Relaxed structures: Cd2SSe

The amount of Ga in Cd2SSe was varied, by putting it in place of one Cd atom (next to 1 S and 3 Se) in cells of 32 and 8 atoms. In each cell the atoms and the lattice relaxed.

Ga substituting for Cd (next to 1 S and 3 Se) in Cd2SSe (P3m1), 6.25% Ga, relaxed in PBEsol (VASP):
{"group": "P3m1", "cell": {"a": 8.428, "c": 13.756}, "sites": [["Cd", "1a", 0, 0, 0.2618], ["Cd", "1b", "1/3", "2/3", 0.0054], ["Cd", "1b", "1/3", "2/3", 0.4965], ["Cd", "3d", 0.0046, 0.5023, 0.7382], ["Cd", "3d", 0.3307, 0.1653, 0.9979], ["Cd", "3d", 0.3335, 0.1667, 0.5022], ["Cd", "3d", 0.501, 0.0021, 0.261], ["Ga", "1a", 0, 0, 0.7407], ["S", "1a", 0, 0, 0.5693], ["S", "1b", "1/3", "2/3", 0.3131], ["S", "3d", 0.0018, 0.5009, 0.5556], ["S", "3d", 0.3321, 0.1661, 0.3183], ["Se", "1a", 0, 0, 0.0691], ["Se", "1b", "1/3", "2/3", 0.8125], ["Se", "3d", 0.3185, 0.1593, 0.803], ["Se", "3d", 0.5019, 0.0038, 0.0675]]}

Ga substituting for Cd (next to 1 S and 3 Se) in Cd2SSe (P3m1), 25% Ga, relaxed in PBEsol (VASP) (doubtful):
8
Lattice="2.1379 -3.703 0 -4.2759 0 0 0 0 -13.0914" pbc="T T T"
Cd -2.138 -1.234 -13.004
Se -2.138 -1.234 -10.333
Ga 0 -2.469 -9.804
S 0 -2.469 -7.397
Cd -2.138 -1.234 -6.694
S -2.138 -1.234 -4.159
Cd 0 -2.469 -3.454
Se 0 -2.469 -0.795
